Relaxed structures from a DFT study of interstitial C in HfS2 (P-3m1)

They can include metastable forms and reference structures, such as a clean host or a free molecule. Learned potentials proposed many of the starting structures, and made any amorphous part.

A periodic cell (CHf36S72, charge +4), relaxed in r2SCAN+rVV10:
109
Lattice="10.8913 -6.2881 -5.8801 0 12.5762 -5.8801 10.8913 6.2881 5.8801" pbc="T T T"
S 9.131 5.593 -9.946
S 10.604 8.15 -9.941
C 9.597 7.029 -9.13
S 9.092 7.323 -7.508
S 9.063 1.032 -7.285
S 12.689 1.02 -7.289
S 7.234 4.161 -7.33
S 10.888 4.202 -7.298
S 14.513 4.196 -7.311
S 5.42 7.329 -7.344
S 12.694 7.333 -7.298
S 16.35 7.365 -7.292
S 3.595 10.5 -7.3
S 7.253 10.507 -7.341
S 10.903 10.516 -7.329
S 14.526 10.497 -7.285
S 10.855 -2.195 -7.183
S 18.217 10.556 -7.188
Hf 9.066 3.136 -5.872
Hf 12.703 3.108 -5.906
Hf 7.112 6.183 -5.874
Hf 14.551 6.307 -5.906
Hf 5.444 9.432 -5.914
Hf 12.706 9.441 -5.869
Hf 9.091 9.612 -5.874
Hf 10.865 -0.005 -5.832
Hf 7.211 0.066 -5.836
Hf 14.553 0.073 -5.819
Hf 11.013 6.215 -5.781
Hf 18.101 6.224 -5.822
Hf 1.827 9.418 -5.839
Hf 16.326 9.456 -5.835
Hf 3.645 12.571 -5.837
Hf 14.439 12.583 -5.837
S 7.33 8.341 -4.586
S 9.046 5.297 -4.512
S 3.637 8.384 -4.452
S 10.825 8.378 -4.51
S 5.447 11.52 -4.451
S 9.026 -1.057 -4.419
S 12.717 -1.093 -4.447
S 7.231 2.127 -4.431
S 10.879 2.097 -4.434
S 14.504 2.125 -4.416
S 5.4 5.232 -4.449
S 12.739 5.222 -4.416
S 16.303 5.239 -4.416
S 14.513 8.391 -4.434
S 18.193 8.396 -4.447
S 12.662 11.536 -4.43
S 1.769 11.551 -4.443
S 9.058 11.567 -4.446
S 16.319 11.57 -4.417
S 3.717 4.261 -1.488
S 9.056 13.52 -1.485
S 1.779 1.1 -1.391
S 5.407 1.08 -1.418
S 9.057 1.08 -1.444
S 12.695 1.07 -1.439
S 16.259 1.093 -1.443
S 7.234 4.212 -1.419
S 10.856 4.215 -1.441
S 14.458 4.225 -1.447
S 18.072 4.233 -1.443
S 5.431 7.34 -1.425
S 9.048 7.35 -1.429
S 16.31 7.332 -1.44
S 12.667 7.351 -1.442
S 7.249 10.489 -1.425
S 10.859 10.492 -1.422
S 14.483 10.478 -1.446
S 12.661 13.64 -1.421
S 10.829 16.772 -1.396
S 19.938 1.062 -1.33
Hf 2.038 3.29 -0.143
Hf 9.06 15.458 -0.137
Hf 7.226 0.042 -0.042
Hf 10.885 0.06 -0.028
Hf 17.963 0.13 -0.036
Hf 9.074 3.175 0
Hf 12.652 3.181 0.011
Hf 16.201 3.221 0.029
Hf 19.756 3.239 -0.035
Hf 7.263 6.309 0.03
Hf 10.855 6.307 0.009
Hf 14.461 6.314 0.009
Hf 5.44 9.434 -0.005
Hf 9.058 9.418 0.027
Hf 12.677 9.415 -0.003
Hf 16.281 9.405 -0.03
Hf 14.469 12.581 -0.044
Hf 5.516 3.163 0.067
Hf 10.911 12.504 0.063
S 3.58 2.137 1.429
S 10.86 2.106 1.446
S 18.022 2.168 1.439
S 12.67 5.259 1.449
S 14.495 8.403 1.443
S 10.831 14.691 1.427
S 7.262 2.088 1.463
S 14.458 2.123 1.455
S 9.06 5.249 1.456
S 5.445 5.257 1.474
S 16.28 5.278 1.454
S 7.235 8.398 1.46
S 10.874 8.39 1.454
S 9.059 11.52 1.47
S 12.713 11.528 1.46
Hf 10.941 6.254 5.769

A periodic cell (CHf36S72), relaxed in r2SCAN+rVV10:
109
Lattice="10.8913 -6.2881 -5.8801 0 12.5762 -5.8801 10.8913 6.2881 5.8801" pbc="T T T"
S 10.342 8.686 -9.409
S 10.833 -2.083 -7.33
S 12.717 1.047 -7.327
S 9.077 1.058 -7.339
S 7.263 4.203 -7.305
S 10.892 4.206 -7.299
S 14.526 4.191 -7.32
S 5.463 7.323 -7.296
S 12.692 7.34 -7.283
S 16.337 7.332 -7.32
S 3.655 10.463 -7.333
S 7.295 10.46 -7.288
S 10.893 10.482 -7.256
S 14.51 10.467 -7.302
S 18.158 10.475 -7.327
S 9.067 7.322 -7.248
Hf 10.894 -0.019 -5.913
Hf 9.073 3.122 -5.878
Hf 12.706 3.13 -5.888
Hf 14.536 6.277 -5.885
Hf 5.445 9.427 -5.879
Hf 16.35 9.438 -5.89
Hf 1.823 9.454 -5.891
Hf 19.975 9.453 -5.88
Hf 7.233 6.257 -5.826
Hf 10.909 6.264 -5.82
Hf 9.066 9.432 -5.789
Hf 12.735 9.422 -5.825
Hf 10.899 12.612 -5.833
Hf 9.169 -3.196 -5.678
C 11.062 -4.276 -4.926
S 12.697 -1.127 -4.499
S 7.253 2.093 -4.461
S 10.901 2.088 -4.46
S 14.524 2.075 -4.458
S 16.346 5.235 -4.452
S 3.627 8.383 -4.456
S 18.167 8.392 -4.455
S 5.44 11.531 -4.456
S 16.349 11.521 -4.459
S 1.811 11.553 -4.496
S 20.03 11.575 -4.489
S 9.08 -0.963 -4.433
S 5.426 5.217 -4.438
S 9.075 5.222 -4.424
S 12.731 5.223 -4.432
S 7.243 8.372 -4.41
S 10.902 8.377 -4.404
S 14.549 8.37 -4.436
S 9.076 11.544 -4.413
S 12.715 11.534 -4.431
S 1.874 1.012 -1.569
S 5.472 1.033 -1.456
S 16.332 1.04 -1.454
S 3.648 4.181 -1.485
S 14.52 4.19 -1.461
S 16.337 7.336 -1.462
S 10.904 16.765 -1.476
S 9.09 1.038 -1.42
S 12.699 1.035 -1.427
S 19.934 1.091 -1.44
S 7.263 4.189 -1.439
S 10.889 4.192 -1.441
S 18.211 4.157 -1.396
S 5.437 7.325 -1.439
S 9.073 7.335 -1.437
S 12.715 7.329 -1.445
S 7.261 10.48 -1.44
S 10.89 10.479 -1.437
S 14.52 10.478 -1.442
S 9.08 13.641 -1.439
S 12.708 13.626 -1.439
Hf 1.789 3.091 -0.145
Hf 3.645 -0.005 -0.028
Hf 7.265 0.003 0.002
Hf 14.539 0.007 0.001
Hf 18.172 0.007 -0.026
Hf 5.431 3.124 -0.013
Hf 9.072 3.151 -0.008
Hf 12.729 3.151 -0.018
Hf 16.365 3.152 -0.037
Hf 3.621 6.266 -0.004
Hf 7.255 6.286 -0.005
Hf 10.896 6.288 -0.013
Hf 14.539 6.277 -0.018
Hf 18.159 6.259 -0.039
Hf 5.449 9.424 -0.007
Hf 9.075 9.431 -0.003
Hf 12.708 9.424 -0.013
Hf 16.34 9.406 -0.017
Hf 7.268 12.578 -0.008
Hf 10.889 12.582 -0.01
Hf 14.512 12.571 -0.01
S 3.608 2.092 1.379
S 7.26 2.097 1.427
S 10.9 2.117 1.439
S 14.519 2.098 1.418
S 18.078 2.05 1.45
S 5.438 5.22 1.42
S 9.077 5.243 1.425
S 12.717 5.241 1.415
S 16.347 5.235 1.418
S 7.258 8.382 1.428
S 10.89 8.383 1.424
S 14.524 8.372 1.416
S 9.076 11.532 1.425
S 12.701 11.524 1.423
S 10.9 14.686 1.419
Hf 10.928 6.334 5.748

A periodic cell (CHf36S72, charge -2), relaxed in r2SCAN+rVV10:
109
Lattice="10.8913 -6.2881 -5.8801 0 12.5762 -5.8801 10.8913 6.2881 5.8801" pbc="T T T"
S 10.312 8.035 -9.71
S 10.894 -1.97 -7.476
S 12.802 1.121 -7.381
S 16.407 7.371 -7.357
S 18.223 10.532 -7.36
S 9.154 1.116 -7.341
S 14.608 4.241 -7.333
S 7.347 4.253 -7.283
S 10.965 4.258 -7.295
S 5.554 7.354 -7.277
S 12.757 7.359 -7.296
S 3.745 10.494 -7.342
S 7.368 10.494 -7.29
S 10.95 10.49 -7.294
S 14.586 10.498 -7.347
S 9.113 7.342 -7.163
Hf 11.012 -0.001 -5.955
Hf 7.385 -0.015 -5.921
Hf 5.543 3.157 -5.896
Hf 9.162 3.158 -5.871
Hf 12.799 3.167 -5.902
Hf 3.698 6.343 -5.894
Hf 14.616 6.33 -5.899
Hf 1.883 9.524 -5.922
Hf 5.512 9.477 -5.869
Hf 12.796 9.467 -5.886
Hf 16.437 9.478 -5.922
Hf 7.317 6.301 -5.771
Hf 10.975 6.307 -5.802
Hf 9.148 9.471 -5.801
Hf 11.019 -6.051 -5.723
Hf 9.357 -3.174 -5.725
C 11.341 -3.947 -5.035
S 12.826 -1.038 -4.591
S 7.343 2.109 -4.461
S 10.996 2.115 -4.483
S 14.623 2.122 -4.5
S 16.434 5.288 -4.479
S 3.698 8.424 -4.458
S 14.618 8.422 -4.47
S 18.235 8.417 -4.506
S 16.395 11.543 -4.476
S 5.529 11.589 -4.482
S 12.797 11.569 -4.472
S 9.213 -0.98 -4.449
S 5.478 5.247 -4.429
S 9.163 5.241 -4.388
S 12.825 5.26 -4.441
S 7.318 8.432 -4.39
S 10.996 8.428 -4.409
S 19.981 11.464 -4.447
S 1.956 11.59 -4.449
S 9.162 11.597 -4.441
S 1.939 0.964 -1.594
S 3.859 4.305 -1.601
S 5.569 1.072 -1.503
S 9.174 1.077 -1.455
S 12.787 1.07 -1.472
S 16.43 1.065 -1.475
S 7.401 4.243 -1.47
S 10.983 4.232 -1.462
S 14.599 4.227 -1.49
S 5.571 7.409 -1.475
S 9.177 7.378 -1.463
S 12.803 7.37 -1.459
S 16.444 7.369 -1.46
S 7.356 10.518 -1.463
S 10.983 10.521 -1.46
S 9.159 13.655 -1.488
S 12.799 13.678 -1.462
S 20.061 1.087 -1.381
S 18.317 4.208 -1.431
S 14.618 10.522 -1.444
S 11.002 16.878 -1.428
Hf 1.832 3.138 -0.354
Hf 3.705 0.084 -0.073
Hf 5.495 3.187 -0.089
Hf 16.486 3.183 -0.085
Hf 3.708 6.283 -0.091
Hf 9.192 15.813 -0.086
Hf 10.985 0.04 -0.018
Hf 14.627 0.036 -0.041
Hf 7.339 0.055 -0.02
Hf 18.273 0.053 0.015
Hf 9.165 3.178 -0.023
Hf 12.814 3.174 -0.047
Hf 7.347 6.327 -0.039
Hf 10.982 6.318 -0.03
Hf 14.632 6.299 -0.044
Hf 5.535 9.466 -0.025
Hf 9.16 9.473 -0.031
Hf 12.796 9.469 -0.03
Hf 7.351 12.636 -0.047
Hf 10.97 12.641 -0.046
S 3.711 2.171 1.292
S 10.996 2.135 1.404
S 14.603 2.128 1.37
S 18.113 2.118 1.428
S 7.348 2.154 1.388
S 5.533 5.274 1.37
S 9.168 5.281 1.406
S 12.806 5.27 1.385
S 16.438 5.268 1.39
S 7.357 8.424 1.408
S 10.982 8.421 1.399
S 14.606 8.399 1.395
S 9.163 11.577 1.383
S 12.773 11.569 1.397
S 10.978 14.725 1.384

A periodic cell (CHf36S72, charge -1, atomic moments summing to 0.7 μB), relaxed in r2SCAN+rVV10:
109
Lattice="10.8913 -6.2881 -5.8801 0 12.5762 -5.8801 10.8913 6.2881 5.8801" pbc="T T T"
S 10.319 8.046 -9.695
S 10.882 -1.986 -7.468
S 12.796 1.117 -7.376
S 16.405 7.368 -7.357
S 18.23 10.53 -7.362
S 9.148 1.111 -7.342
S 14.606 4.236 -7.336
S 7.342 4.251 -7.28
S 10.961 4.254 -7.293
S 5.549 7.355 -7.279
S 12.753 7.356 -7.294
S 3.735 10.488 -7.338
S 7.364 10.489 -7.291
S 10.947 10.489 -7.293
S 14.585 10.499 -7.339
S 9.11 7.342 -7.167
Hf 11.003 0.017 -5.962
Hf 7.366 0.006 -5.913
Hf 5.531 3.159 -5.893
Hf 9.156 3.159 -5.87
Hf 12.796 3.175 -5.901
Hf 3.699 6.332 -5.892
Hf 14.615 6.323 -5.901
Hf 1.888 9.497 -5.907
Hf 5.515 9.471 -5.869
Hf 12.791 9.464 -5.879
Hf 16.435 9.471 -5.923
Hf 11.03 -6.13 -5.755
Hf 7.309 6.301 -5.77
Hf 10.971 6.306 -5.798
Hf 9.146 9.471 -5.797
Hf 9.301 -3.132 -5.735
C 11.292 -3.983 -5.037
S 12.808 -1.075 -4.597
S 7.337 2.113 -4.456
S 10.995 2.108 -4.483
S 14.612 2.112 -4.493
S 16.43 5.277 -4.478
S 3.697 8.42 -4.454
S 14.62 8.419 -4.472
S 18.235 8.416 -4.497
S 19.99 11.485 -4.455
S 5.526 11.59 -4.48
S 12.793 11.573 -4.475
S 16.404 11.552 -4.488
S 9.207 -0.978 -4.445
S 5.478 5.244 -4.423
S 9.156 5.239 -4.39
S 12.82 5.261 -4.439
S 7.315 8.432 -4.388
S 10.99 8.426 -4.405
S 1.952 11.589 -4.447
S 9.162 11.596 -4.438
S 1.922 0.962 -1.587
S 3.829 4.289 -1.59
S 5.563 1.069 -1.498
S 9.167 1.076 -1.461
S 12.78 1.069 -1.477
S 16.429 1.066 -1.484
S 7.382 4.238 -1.475
S 10.974 4.225 -1.462
S 14.602 4.225 -1.485
S 5.557 7.394 -1.476
S 9.169 7.377 -1.46
S 12.795 7.372 -1.463
S 16.435 7.367 -1.457
S 7.343 10.517 -1.463
S 10.977 10.519 -1.458
S 9.157 13.656 -1.481
S 12.795 13.673 -1.455
S 20.083 1.104 -1.375
S 18.311 4.211 -1.42
S 14.613 10.52 -1.446
S 10.999 16.871 -1.417
Hf 1.854 3.153 -0.355
Hf 3.724 0.066 -0.075
Hf 5.512 3.182 -0.082
Hf 16.469 3.176 -0.078
Hf 3.709 6.303 -0.081
Hf 9.178 15.792 -0.069
Hf 7.348 0.044 -0.021
Hf 10.978 0.045 -0.021
Hf 14.615 0.042 -0.043
Hf 18.259 0.048 -0.016
Hf 9.157 3.176 -0.028
Hf 12.809 3.17 -0.046
Hf 7.345 6.322 -0.038
Hf 10.981 6.317 -0.032
Hf 14.615 6.305 -0.041
Hf 5.531 9.463 -0.027
Hf 9.155 9.474 -0.029
Hf 12.792 9.465 -0.029
Hf 7.344 12.63 -0.044
Hf 10.966 12.629 -0.035
S 3.679 2.174 1.284
S 7.335 2.145 1.39
S 10.985 2.138 1.402
S 14.604 2.13 1.377
S 18.13 2.113 1.425
S 5.521 5.268 1.37
S 9.163 5.276 1.403
S 12.799 5.262 1.388
S 16.427 5.264 1.389
S 7.349 8.418 1.406
S 10.974 8.419 1.398
S 14.598 8.399 1.401
S 9.152 11.577 1.39
S 12.771 11.564 1.403
S 10.97 14.718 1.395

A periodic cell (CHf36S72, charge +1, atomic moments summing to 0.6 μB), relaxed in r2SCAN+rVV10:
109
Lattice="10.8913 -6.2881 -5.8801 0 12.5762 -5.8801 10.8913 6.2881 5.8801" pbc="T T T"
S 10.322 8.708 -9.411
S 10.841 -2.097 -7.33
S 12.713 1.042 -7.322
S 9.073 1.055 -7.331
S 7.259 4.208 -7.305
S 10.892 4.206 -7.294
S 14.523 4.191 -7.316
S 5.457 7.324 -7.296
S 12.684 7.347 -7.278
S 16.337 7.337 -7.316
S 3.645 10.458 -7.327
S 7.29 10.464 -7.281
S 10.89 10.482 -7.25
S 14.51 10.472 -7.294
S 18.16 10.48 -7.322
S 9.07 7.331 -7.248
Hf 10.892 0.004 -5.902
Hf 14.522 0.006 -5.868
Hf 9.07 3.135 -5.88
Hf 12.708 3.132 -5.886
Hf 14.535 6.28 -5.885
Hf 1.829 9.43 -5.874
Hf 5.445 9.424 -5.875
Hf 16.348 9.437 -5.886
Hf 19.959 9.429 -5.868
Hf 9.065 -3.136 -5.819
Hf 7.23 6.265 -5.829
Hf 10.904 6.267 -5.811
Hf 9.062 9.437 -5.775
Hf 12.731 9.428 -5.813
Hf 10.894 12.614 -5.831
C 11.031 -4.261 -4.887
S 12.694 -1.125 -4.506
S 7.25 2.097 -4.452
S 10.893 2.088 -4.454
S 5.436 11.533 -4.457
S 16.346 11.531 -4.453
S 1.79 11.573 -4.502
S 20.028 11.576 -4.501
S 9.073 -0.997 -4.442
S 14.52 2.083 -4.442
S 5.426 5.228 -4.433
S 9.067 5.224 -4.421
S 12.727 5.222 -4.432
S 16.344 5.238 -4.45
S 3.621 8.386 -4.443
S 7.241 8.374 -4.404
S 10.897 8.38 -4.396
S 14.549 8.374 -4.433
S 18.162 8.393 -4.442
S 9.074 11.548 -4.406
S 12.713 11.541 -4.424
S 1.863 1.02 -1.556
S 3.661 4.199 -1.488
S 10.897 16.743 -1.484
S 5.472 1.046 -1.447
S 9.089 1.046 -1.416
S 12.692 1.04 -1.425
S 16.331 1.047 -1.448
S 19.949 1.092 -1.443
S 7.255 4.193 -1.43
S 10.882 4.197 -1.438
S 14.517 4.192 -1.449
S 18.179 4.177 -1.416
S 5.437 7.327 -1.434
S 9.064 7.338 -1.43
S 12.704 7.336 -1.437
S 16.335 7.338 -1.45
S 7.257 10.482 -1.432
S 10.884 10.488 -1.432
S 14.514 10.484 -1.44
S 9.079 13.638 -1.436
S 12.701 13.631 -1.432
Hf 1.852 3.13 -0.172
Hf 3.65 -0.01 -0.042
Hf 7.267 0.005 0.007
Hf 14.525 0.009 0.001
Hf 18.15 -0.002 -0.02
Hf 5.456 3.134 0.005
Hf 16.326 3.147 -0.016
Hf 9.074 3.157 -0.001
Hf 12.709 3.154 -0.013
Hf 7.253 6.293 0.008
Hf 10.886 6.295 -0.005
Hf 14.52 6.289 -0.006
Hf 18.145 6.298 -0.017
Hf 5.447 9.426 -0.001
Hf 9.075 9.434 0.003
Hf 12.698 9.432 -0.006
Hf 16.329 9.422 -0.014
Hf 7.266 12.578 -0.003
Hf 10.883 12.58 0.003
Hf 14.509 12.57 -0.004
S 3.577 2.099 1.374
S 7.254 2.102 1.44
S 10.893 2.116 1.447
S 14.515 2.105 1.428
S 18.106 2.075 1.438
S 5.435 5.227 1.434
S 9.071 5.246 1.436
S 12.706 5.242 1.422
S 16.34 5.24 1.421
S 7.257 8.387 1.438
S 10.888 8.387 1.433
S 14.52 8.383 1.423
S 9.072 11.532 1.436
S 12.698 11.529 1.433
S 10.895 14.687 1.432
Hf 10.924 6.26 5.716

A periodic cell (CHf36S72, charge +3, atomic moments summing to 0.6 μB), relaxed in r2SCAN+rVV10:
109
Lattice="10.8913 -6.2881 -5.8801 0 12.5762 -5.8801 10.8913 6.2881 5.8801" pbc="T T T"
C 9.593 7.033 -9.126
S 9.118 7.31 -7.46
S 9.045 1.05 -7.26
S 7.219 4.182 -7.319
S 10.863 4.21 -7.28
S 14.489 4.218 -7.281
S 5.385 7.358 -7.333
S 12.681 7.36 -7.28
S 3.561 10.525 -7.272
S 7.218 10.533 -7.332
S 10.881 10.532 -7.321
S 14.508 10.514 -7.263
S 12.668 1.044 -7.249
S 16.325 7.387 -7.25
S 10.845 -2.163 -7.146
S 18.194 10.562 -7.145
Hf 12.673 3.146 -5.869
Hf 16.306 3.171 -5.855
Hf 7.121 6.231 -5.894
Hf 14.51 6.326 -5.868
Hf 5.417 9.454 -5.897
Hf 12.679 9.466 -5.853
Hf 9.061 9.593 -5.894
Hf 10.838 0.02 -5.796
Hf 7.192 0.07 -5.819
Hf 14.519 0.092 -5.782
Hf 9.042 3.157 -5.85
Hf 10.958 6.255 -5.788
Hf 18.077 6.265 -5.781
Hf 1.792 9.454 -5.803
Hf 16.297 9.482 -5.796
Hf 3.607 12.596 -5.804
Hf 14.432 12.61 -5.822
S 7.301 8.368 -4.564
S 9.017 5.312 -4.486
S 10.804 8.407 -4.488
S 12.687 -1.052 -4.391
S 9 -1.021 -4.394
S 10.851 2.127 -4.402
S 14.482 2.148 -4.385
S 7.205 2.15 -4.413
S 12.704 5.248 -4.397
S 5.399 5.268 -4.448
S 16.278 5.259 -4.385
S 3.618 8.409 -4.428
S 14.476 8.415 -4.405
S 18.145 8.416 -4.383
S 5.425 11.537 -4.429
S 1.731 11.585 -4.423
S 9.033 11.564 -4.448
S 12.636 11.559 -4.415
S 16.28 11.593 -4.395
S 10.527 -4.353 -4.133
S 19.919 11.918 -4.144
S 1.753 1.131 -1.351
S 5.381 1.104 -1.386
S 9.031 1.1 -1.424
S 12.666 1.098 -1.412
S 16.236 1.12 -1.41
S 19.893 1.099 -1.379
S 7.202 4.23 -1.394
S 10.829 4.237 -1.41
S 3.654 4.26 -1.414
S 14.43 4.252 -1.416
S 18.047 4.251 -1.406
S 5.398 7.361 -1.393
S 9.02 7.376 -1.397
S 12.645 7.377 -1.414
S 16.281 7.355 -1.413
S 7.224 10.524 -1.39
S 10.836 10.526 -1.392
S 14.46 10.504 -1.423
S 9.034 13.592 -1.405
S 12.634 13.665 -1.386
S 10.791 16.791 -1.347
Hf 7.206 0.055 -0.018
Hf 10.861 0.072 -0.005
Hf 17.983 0.137 0
Hf 9.044 3.191 0.022
Hf 12.636 3.203 0.039
Hf 16.199 3.23 0.043
Hf 19.77 3.229 0.007
Hf 1.983 3.287 -0.042
Hf 10.834 6.332 0.035
Hf 14.442 6.332 0.037
Hf 12.656 9.445 0.022
Hf 16.266 9.432 -0.005
Hf 14.456 12.607 -0.018
Hf 9.042 15.524 -0.02
Hf 5.487 3.18 0.099
Hf 7.23 6.326 0.053
Hf 9.036 9.452 0.054
Hf 10.887 12.542 0.098
S 3.579 2.148 1.483
S 7.24 2.104 1.49
S 10.83 2.126 1.466
S 14.435 2.142 1.476
S 18.005 2.185 1.471
S 5.421 5.28 1.507
S 9.035 5.271 1.475
S 12.642 5.285 1.478
S 16.258 5.301 1.477
S 7.214 8.419 1.48
S 10.851 8.418 1.478
S 14.472 8.431 1.466
S 9.036 11.546 1.505
S 12.696 11.553 1.487
S 10.832 14.703 1.493
Hf 10.869 6.309 5.798

A periodic cell (CHf18S36, charge +2), relaxed in r2SCAN+rVV10:
55
Lattice="10.8913 0 0 5.4457 9.4321 0 0 0 11.7602" pbc="T T T"
Hf 1.845 3.05 0.013
Hf 5.503 9.393 0.001
Hf 5.528 3.048 0.066
Hf 3.675 6.213 0.121
Hf 7.346 6.198 0.054
S 3.679 2.018 1.444
S 7.345 2.005 1.441
S 10.933 2.025 1.432
S 9.159 5.152 1.432
S 7.307 8.315 1.43
S 10.948 8.309 1.424
S 12.744 5.148 1.457
S 5.515 5.163 1.483
S 14.588 8.334 1.451
S 1.793 1.08 4.446
S 5.396 1.061 4.418
S 9.039 1.07 4.432
S 7.251 4.213 4.366
S 10.866 4.244 4.421
S 3.618 4.262 4.438
S 5.397 7.338 4.439
S 9.07 7.416 4.404
S 12.608 7.419 4.385
Hf 5.446 3.117 5.741
Hf 7.304 6.326 5.732
Hf 14.346 6.412 5.709
Hf 9.062 3.173 5.828
Hf 3.57 0.05 5.947
Hf 7.217 0.078 5.907
Hf 10.862 0.054 5.866
Hf 12.662 3.18 5.85
Hf 10.821 6.323 5.885
C 5.58 5.271 7.025
S 10.858 2.138 7.295
S 3.639 2.196 7.286
S 7.198 2.183 7.291
S 8.997 5.276 7.279
S 12.673 5.296 7.276
S 7.201 8.355 7.288
S 10.856 8.418 7.317
S 14.467 8.421 7.283
S 4.701 5.652 8.234
S 1.87 0.977 10.318
S 5.505 0.991 10.329
S 9.135 0.967 10.306
S 7.292 4.129 10.333
S 10.96 4.118 10.316
S 12.813 7.239 10.335
S 9.122 7.254 10.329
S 3.708 4.109 10.374
S 5.514 7.239 10.351
Hf 9.123 3.075 11.72
Hf 10.954 6.226 11.74
Hf 9.141 9.356 11.75
Hf 12.759 9.352 11.738

A periodic cell (CHf36S72, charge +2), relaxed in r2SCAN+rVV10:
109
Lattice="10.8913 -6.2881 -5.8801 0 12.5762 -5.8801 10.8913 6.2881 5.8801" pbc="T T T"
Hf 10.902 6.312 -11.735
S 16.326 7.336 -7.35
S 18.16 10.482 -7.399
S 10.854 -2.074 -7.296
S 9.047 1.078 -7.305
S 12.675 1.083 -7.304
S 7.212 4.231 -7.271
S 10.865 4.225 -7.308
S 14.499 4.245 -7.297
S 5.414 7.349 -7.254
S 9.034 7.355 -7.289
S 12.693 7.371 -7.302
S 3.612 10.51 -7.295
S 7.22 10.507 -7.302
S 10.861 10.517 -7.309
S 14.526 10.553 -7.298
Hf 16.359 9.367 -6.022
Hf 12.677 -3.105 -5.855
Hf 7.237 0.027 -5.871
Hf 10.867 0.03 -5.87
Hf 14.492 0.032 -5.871
Hf 9.063 3.168 -5.876
Hf 12.682 3.173 -5.875
Hf 16.3 3.177 -5.858
Hf 10.869 6.319 -5.877
Hf 1.795 9.462 -5.87
Hf 9.043 9.458 -5.881
Hf 12.672 9.458 -5.888
Hf 9.061 -3.1 -5.844
Hf 5.441 3.159 -5.786
Hf 7.259 6.303 -5.802
Hf 14.482 6.304 -5.84
Hf 18.151 6.29 -5.846
Hf 5.419 9.499 -5.843
Hf 3.593 6.318 -5.741
C 16.497 11.532 -4.747
S 14.556 8.472 -4.485
S 18.104 8.462 -4.477
S 12.672 11.59 -4.481
S 19.893 11.552 -4.481
S 10.86 -4.176 -4.425
S 9.045 -1.029 -4.427
S 12.676 -1.012 -4.428
S 7.26 2.109 -4.413
S 10.867 2.128 -4.439
S 14.488 2.129 -4.431
S 5.43 5.27 -4.372
S 9.074 5.261 -4.42
S 12.684 5.282 -4.428
S 16.314 5.284 -4.423
S 3.61 8.436 -4.403
S 7.232 8.425 -4.428
S 10.879 8.428 -4.446
S 1.786 11.557 -4.424
S 5.414 11.57 -4.426
S 9.034 11.564 -4.437
S 15.623 11.942 -3.553
S 12.589 1.129 -1.503
S 19.996 1.094 -1.476
S 16.29 1.033 -1.42
S 1.781 1.084 -1.421
S 5.403 1.086 -1.432
S 9.025 1.094 -1.439
S 3.588 4.225 -1.422
S 7.22 4.232 -1.43
S 10.838 4.238 -1.438
S 14.488 4.224 -1.421
S 18.127 4.212 -1.419
S 5.409 7.382 -1.422
S 9.035 7.378 -1.432
S 12.676 7.381 -1.412
S 16.311 7.387 -1.398
S 7.226 10.522 -1.419
S 10.871 10.502 -1.41
S 9.056 13.632 -1.429
S 12.719 13.632 -1.388
S 10.886 16.801 -1.433
S 14.503 10.507 -1.348
Hf 18.239 0.029 -0.16
Hf 14.31 0.139 -0.175
Hf 3.596 0.043 0.008
Hf 7.209 0.044 -0.005
Hf 10.774 0.038 0.005
Hf 5.406 3.187 0.007
Hf 9.016 3.194 0.016
Hf 12.626 3.248 0.007
Hf 16.315 3.184 0.001
Hf 7.215 6.324 0.007
Hf 10.837 6.333 -0.002
Hf 14.496 6.326 0.008
Hf 9.035 9.459 0.009
Hf 10.87 12.601 0.01
Hf 9.076 15.737 -0.037
Hf 12.648 9.443 0.053
S 18.113 2.041 1.387
S 7.22 2.125 1.44
S 10.845 2.132 1.428
S 14.458 2.119 1.397
S 16.307 5.249 1.441
S 5.411 5.275 1.445
S 9.038 5.28 1.442
S 12.665 5.278 1.446
S 7.226 8.417 1.449
S 10.858 14.707 1.43
S 3.601 2.129 1.451
S 10.845 8.409 1.458
S 14.484 8.403 1.469
S 12.66 11.546 1.486
S 9.05 11.562 1.458

A periodic cell (CHf18S36, charge +2), relaxed in r2SCAN+rVV10:
55
Lattice="10.8913 0 0 5.4457 9.4321 0 0 0 11.7602" pbc="T T T"
Hf 3.726 0.074 0.031
Hf 8.983 3.307 0.007
Hf 12.638 3.405 0.013
S 3.504 2.213 1.35
S 10.865 2.203 1.329
S 7.171 8.632 1.272
S 7.19 2.219 1.409
S 5.371 5.405 1.376
S 9.003 5.412 1.39
S 12.64 5.424 1.391
S 10.848 8.511 1.425
S 14.447 8.519 1.374
S 5.52 0.912 4.428
S 7.299 4.077 4.399
S 5.508 7.105 4.415
S 9.194 0.913 4.462
S 9.136 7.17 4.459
S 12.789 7.159 4.457
S 11.089 3.944 4.648
S 3.58 3.961 4.636
S 1.855 1.025 4.657
Hf 9.036 3.08 5.741
Hf 5.518 9.102 5.756
Hf 9.182 9.273 5.848
Hf 5.48 2.99 5.899
Hf 3.666 6.078 5.943
Hf 10.967 6.139 5.876
Hf 12.783 9.278 5.87
Hf 7.34 6.131 5.954
Hf 1.87 2.948 6.414
S 7.396 1.956 7.283
S 5.521 5.077 7.347
S 9.13 5.058 7.319
S 7.314 8.223 7.305
S 10.974 8.237 7.309
S 14.604 8.238 7.293
S 3.904 1.831 7.428
S 12.753 5.218 7.47
S 10.701 1.721 7.63
C 1.258 2.079 8.446
S 1.595 1.355 9.972
S 5.376 7.483 10.238
S 5.368 1.19 10.297
S 8.956 1.223 10.273
S 3.567 4.312 10.284
S 7.189 4.33 10.3
S 10.797 4.357 10.292
S 9.02 7.516 10.273
S 12.635 7.485 10.264
Hf 14.463 6.424 11.65
Hf 7.205 0.144 11.688
Hf 10.704 0.109 11.687
Hf 7.188 6.439 11.697
Hf 10.817 6.418 11.667
Hf 5.384 3.289 11.752
